Orthorhombic InGa4Te7 from first principles

The starting structure is a calculated one from the Alexandria database (agm006051617).

Method
r2SCAN: meta-GGA DFT (our DFT code), gave the structure
PBEsol: plane-wave DFT (VASP), relaxed for itself
PET-OMat-S: machine-learned potential, relaxed for itself

Computing times, on virtual CPUs of a shared Intel Xeon server
Method | k-points | One run
r2SCAN (our DFT code) | 3×3×1 | 2.6 min on 2 CPUs
r2SCAN (VASP) | 3×3×1 | not given
PBEsol (VASP) | 3×3×1 | not given
TASK (GPAW) | 3×3×1 | not given
r2SCAN+rVV10 (our DFT code) | 3×3×1 | 75 s on 4 CPUs
HSE06 (VASP) | 2×2×1 | not given
HSE06 (our DFT code) | 2×2×1 | 93 s on 4 CPUs
PET-OMat-S | n/a | under 1 s on 1 CPU
One run is the wall time to compute the 24-atom cell from scratch, at fixed geometry with those k-points, plus any analysis of its bands, orbitals and charges, which differs between methods. Semilocal runs correct the energies, forces and stresses of HSE06 (VASP) and HSE06 (our DFT code) for a coarse k-mesh, and a single run's time leaves them out.

A review of the runs doubts the formation energy from HSE06 (VASP) and HSE06 (our DFT code), as the run may have ended in a false, metastable or unconverged electronic or spin state.

Properties
Formation energy (eV/atom): r2SCAN gives −0.341, PBEsol gives −0.207, PET-OMat-S gives −0.288
Bulk modulus (GPa): PET-OMat-S gives 12

The hybrid HISS in our DFT code has no result, as its electronic state failed the program's own checks.

Stability
At 0 K, PET-OMat-S finds a vibration that is very soft or unstable.

Structure
{"space_group": "Pmn21 (No. 31)", "abc_angstrom": [17.243, 7.033, 6.887], "angles": [90, 90, 90], "sites": [["Ga", "4b", 0.1227, 0.6497, 0.1709], ["Ga", "4b", 0.2515, 0.1598, 0.1819], ["In", "2a", 0, 0.0753, 0.0035], ["Te", "2a", 0, 0.8094, 0.3359], ["Te", "4b", 0.386, 0.2832, 0.2989], ["Te", "4b", 0.1179, 0.2964, 0.2894], ["Te", "4b", 0.2451, 0.2016, 0.7944]]}

In has 5 Te at 2.96 to 3.49 Å; Ga has 4 Te at 2.60 to 2.69 Å.